Relaxed structures: Th2SiGe

One point defect at a time was put into Th2SiGe: Th vacancy (next to 4 Ge and 3 Si); Ge interstitial. The perfect cell has 32 atoms. Its lattice was held, and the atoms relaxed.

Th2SiGe (Pmc21), relaxed in r2SCAN+rVV10:
{"group": "Pmc2_1", "cell": {"a": 4.254, "b": 5.922, "c": 7.898}, "sites": [["Ge", "2a", 0, 0.3907, 0.0411], ["Si", "2b", 0.5, 0.1063, 0.9576], ["Th", "2a", 0, 0.1191, 0.6817], ["Th", "2b", 0.5, 0.3767, 0.3195]]}

A neutral Th vacancy (next to 4 Ge and 3 Si) in Th2SiGe (Pmc21), 32-atom cell, relaxed in r2SCAN:
31
Lattice="0 5.9438 7.9168 0 -5.9438 7.9168 8.5495 -5.9438 0" pbc="T T T"
Th 0.06 -0.665 1.451
Th 6.392 -3.67 2.531
Si 6.44 -6.521 3.614
Si 2.137 -0.84 3.721
Ge 0.043 -2.319 4.297
Ge 4.232 -2.319 4.297
Th 4.266 -5.237 5.391
Th 0.011 0.732 5.391
Th 4.264 0.732 5.391
Th 6.409 -8.134 6.481
Th 2.137 -2.276 6.523
Th 6.415 -2.191 6.481
Si 2.137 -5.352 7.519
Si 6.406 -5.272 7.589
Si 2.137 0.578 7.56
Si 6.418 0.672 7.589
Ge 8.515 -9.63 8.247
Ge 4.309 -3.686 8.247
Ge 8.539 -3.593 8.248
Ge 4.285 2.351 8.248
Th 8.53 -6.678 9.36
Th 4.215 -6.609 9.368
Th 4.295 -0.734 9.36
Th 6.432 -3.67 10.447
Th 2.137 2.178 10.432
Si 6.384 -6.521 11.531
Si 2.137 -0.674 11.563
Ge 0.028 -2.279 12.147
Ge 4.247 -2.279 12.147
Th 0.009 0.707 13.308
Th 2.137 -2.245 14.41

A neutral Th vacancy (next to 4 Ge and 3 Si) in Th2SiGe (Pmc21), 32-atom cell, relaxed in PBEsol:
31
Lattice="0 5.8607 7.8618 0 -5.8607 7.8618 8.3994 -5.8607 0" pbc="T T T"
Th 0.05 -0.678 1.442
Th 6.292 -3.64 2.507
Si 6.311 -6.48 3.608
Si 2.1 -0.796 3.676
Ge 0.014 -2.27 4.248
Ge 4.185 -2.27 4.248
Th 0.012 0.729 5.347
Th 4.188 0.729 5.347
Th 4.192 -5.153 5.362
Th 6.297 -8.029 6.437
Th 6.302 -2.169 6.437
Th 2.1 -2.203 6.451
Si 2.1 -5.216 7.504
Si 6.301 -5.193 7.547
Si 2.1 0.629 7.526
Si 6.298 0.668 7.547
Ge 0.018 -3.646 8.197
Ge 4.182 -3.646 8.197
Ge 8.387 -3.579 8.177
Ge 4.212 2.281 8.177
Th 8.39 -6.59 9.288
Th 4.15 -6.539 9.304
Th 4.209 -0.729 9.288
Th 6.307 -3.64 10.369
Th 2.1 2.157 10.363
Si 6.288 -6.48 11.469
Si 2.1 -0.673 11.499
Ge 0.035 -2.237 12.048
Ge 4.165 -2.237 12.048
Th 0.007 0.707 13.224
Th 2.1 -2.191 14.324

A neutral Th vacancy (next to 4 Ge and 3 Si) in Th2SiGe (Pmc21), 32-atom cell, relaxed in r2SCAN+rVV10:
31
Lattice="0 5.9225 7.8975 0 -5.9225 7.8975 8.5087 -5.9225 0" pbc="T T T"
Th 0.057 -0.67 1.446
Th 6.366 -3.664 2.525
Si 6.406 -6.511 3.609
Si 2.127 -0.824 3.704
Ge 0.034 -2.305 4.282
Ge 4.22 -2.305 4.282
Th 4.245 -5.215 5.378
Th 0.012 0.734 5.372
Th 4.242 0.734 5.372
Th 6.378 -8.107 6.466
Th 2.127 -2.252 6.499
Th 6.385 -2.185 6.466
Si 2.127 -5.308 7.512
Si 2.127 0.595 7.545
Si 6.378 -5.252 7.572
Si 6.385 0.67 7.572
Ge 8.495 -9.597 8.233
Ge 4.268 -3.675 8.233
Ge 8.498 -3.592 8.226
Ge 4.265 2.331 8.226
Th 8.492 -6.659 9.334
Th 4.197 -6.593 9.344
Th 4.271 -0.737 9.334
Th 6.397 -3.664 10.422
Th 2.127 2.17 10.411
Si 6.357 -6.511 11.507
Si 2.127 -0.682 11.538
Ge 0.037 -2.271 12.114
Ge 4.217 -2.271 12.114
Th 0.009 0.708 13.275
Th 2.127 -2.228 14.385

A neutral Ge interstitial in Th2SiGe (Pmc21), 32-atom cell, relaxed in r2SCAN:
33
Lattice="0 5.9438 7.9168 0 -5.9438 7.9168 8.5495 -5.9438 0" pbc="T T T"
Th 0.033 -0.703 1.521
Th 6.401 -3.684 2.506
Si 6.221 -6.605 3.534
Si 2.154 -0.697 3.631
Ge 0.028 -2.289 4.325
Ge 4.28 -2.289 4.325
Ge 2.154 1.051 5.27
Th 4.21 -5.211 5.387
Th 8.004 -5.234 5.413
Th 6.402 -8.181 6.523
Th 6.455 -2.237 6.523
Th 2.154 -2.124 6.496
Si 2.154 -5.275 7.649
Si 2.154 0.745 7.633
Si 6.201 -5.302 7.684
Si 6.657 0.641 7.684
Ge 0.047 -3.617 8.246
Ge 4.261 -3.617 8.246
Ge 0.058 2.383 8.248
Ge 4.25 2.383 8.248
Th 0.021 -0.673 9.258
Th 4.287 -0.673 9.258
Th 4.275 -6.647 9.438
Th 6.456 -3.684 10.423
Th 2.154 -3.678 10.484
Th 2.154 2.281 10.453
Si 2.154 -0.596 11.443
Si 6.636 -6.605 11.451
Ge 8.519 -8.189 12.154
Ge 4.338 -2.245 12.154
Th 4.854 -5.234 13.329
Th 0.098 0.733 13.304
Th 2.154 -2.184 14.385

A neutral Ge interstitial in Th2SiGe (Pmc21), 32-atom cell, relaxed in PBEsol:
33
Lattice="0 5.8607 7.8618 0 -5.8607 7.8618 8.3994 -5.8607 0" pbc="T T T"
Th 0.037 -0.704 1.498
Th 6.313 -3.651 2.494
Si 6.145 -6.561 3.513
Si 2.116 -0.701 3.609
Ge 8.395 -8.097 4.273
Ge 4.237 -2.237 4.273
Ge 2.116 1.079 5.216
Th 4.15 -5.133 5.346
Th 7.847 -5.147 5.377
Th 2.116 -2.074 6.433
Th 6.29 -8.05 6.478
Th 6.342 -2.189 6.478
Si 2.116 -5.153 7.597
Si 2.116 0.745 7.591
Si 6.118 -5.187 7.66
Si 6.514 0.674 7.66
Ge 0.061 -3.568 8.168
Ge 4.171 -3.568 8.168
Ge 0.028 2.314 8.183
Ge 4.204 2.314 8.183
Th 0.026 -0.675 9.201
Th 4.207 -0.675 9.201
Th 4.195 -6.565 9.36
Th 6.319 -3.651 10.356
Th 2.116 -3.634 10.393
Th 2.116 2.236 10.38
Si 6.487 -6.561 11.375
Si 2.116 -0.63 11.393
Ge 0.003 -2.218 12.079
Ge 4.23 -2.218 12.079
Th 4.785 -5.147 13.239
Th 0.082 0.728 13.208
Th 2.116 -2.131 14.312

A neutral Ge interstitial in Th2SiGe (Pmc21), 32-atom cell, relaxed in r2SCAN+rVV10:
33
Lattice="0 5.9225 7.8975 0 -5.9225 7.8975 8.5087 -5.9225 0" pbc="T T T"
Th 0.033 -0.706 1.515
Th 6.374 -3.676 2.502
Si 6.196 -6.591 3.525
Si 2.144 -0.696 3.624
Ge 0.022 -2.274 4.312
Ge 4.265 -2.274 4.312
Ge 2.144 1.054 5.256
Th 4.193 -5.189 5.372
Th 7.962 -5.21 5.396
Th 6.371 -8.146 6.508
Th 6.425 -2.223 6.508
Th 2.144 -2.112 6.48
Si 2.144 -5.246 7.632
Si 2.144 0.748 7.615
Si 6.176 -5.274 7.671
Si 6.62 0.649 7.671
Ge 0.049 -3.607 8.222
Ge 4.239 -3.607 8.222
Ge 0.053 2.365 8.225
Ge 4.234 2.365 8.225
Th 0.023 -0.676 9.234
Th 4.265 -0.676 9.234
Th 4.254 -6.628 9.412
Th 6.423 -3.676 10.4
Th 2.144 2.269 10.43
Th 2.144 -3.668 10.457
Si 6.6 -6.591 11.422
Si 2.144 -0.605 11.421
Ge 8.485 -8.159 12.126
Ge 4.311 -2.237 12.126
Th 4.834 -5.21 13.294
Th 0.095 0.734 13.269
Th 2.144 -2.17 14.356
